Relaxed structures: ZrFe6Si6

A uniaxial stress strained ZrFe6Si6 along [1-100]. Positive strain is tensile. Indices refer to the conventional cell of the ordered crystal (P6/mmm). The atoms and the rest of the lattice relaxed, so that the only stress is the imposed one.

ZrFe6Si6 (Cmmm), spin-polarized, relaxed in PBE (GPAW) (doubtful):
{"group": "Cmmm", "cell": {"a": 4.898, "b": 8.483, "c": 7.798}, "sites": [["Fe", "4l", 0, 0.5, 0.2509], ["Fe", "8m", 0.25, 0.25, 0.2509], ["Si", "4i", 0, 0.3333, 0], ["Si", "4j", 0, 0.3333, 0.5], ["Si", "4k", 0, 0, 0.3465], ["Zr", "2a", 0, 0, 0]]}

ZrFe6Si6 (Cmmm), +0.75% uniaxial strain along [1-100], spin-polarized, relaxed in PBE (GPAW) (doubtful):
{"group": "Cmmm", "cell": {"a": 4.887, "b": 8.549, "c": 7.788}, "sites": [["Fe", "4l", 0, 0.5, 0.2494], ["Fe", "8m", 0.25, 0.25, 0.249], ["Si", "4i", 0, 0.3337, 0], ["Si", "4j", 0, 0.3327, 0.5], ["Si", "4k", 0, 0, 0.1536], ["Zr", "2d", 0, 0, 0.5]]}

ZrFe6Si6 (Cmmm), +1.5% uniaxial strain along [1-100], spin-polarized, relaxed in PBE (GPAW) (doubtful):
{"group": "Cmmm", "cell": {"a": 4.876, "b": 8.613, "c": 7.777}, "sites": [["Fe", "4l", 0, 0.5, 0.2504], ["Fe", "8m", 0.25, 0.25, 0.2512], ["Si", "4i", 0, 0.3321, 0], ["Si", "4j", 0, 0.3341, 0.5], ["Si", "4k", 0, 0, 0.3463], ["Zr", "2a", 0, 0, 0]]}

ZrFe6Si6 (Cmmm), +2.25% uniaxial strain along [1-100], spin-polarized, relaxed in PBE (GPAW) (doubtful):
{"group": "Cmmm", "cell": {"a": 4.866, "b": 8.676, "c": 7.766}, "sites": [["Fe", "4l", 0, 0.5, 0.2498], ["Fe", "8m", 0.25, 0.25, 0.2487], ["Si", "4i", 0, 0.3345, 0], ["Si", "4j", 0, 0.3315, 0.5], ["Si", "4k", 0, 0, 0.1538], ["Zr", "2d", 0, 0, 0.5]]}

ZrFe6Si6 (Cmmm), +2.25% uniaxial strain along [1-100], other dimensions held, spin-polarized, relaxed in PBE (GPAW) (doubtful):
{"group": "Cmmm", "cell": {"a": 4.897, "b": 8.676, "c": 7.798}, "sites": [["Fe", "4l", 0, 0.5, 0.2495], ["Fe", "8m", 0.25, 0.25, 0.2487], ["Si", "4i", 0, 0.3341, 0], ["Si", "4j", 0, 0.3319, 0.5], ["Si", "4k", 0, 0, 0.1538], ["Zr", "2d", 0, 0, 0.5]]}
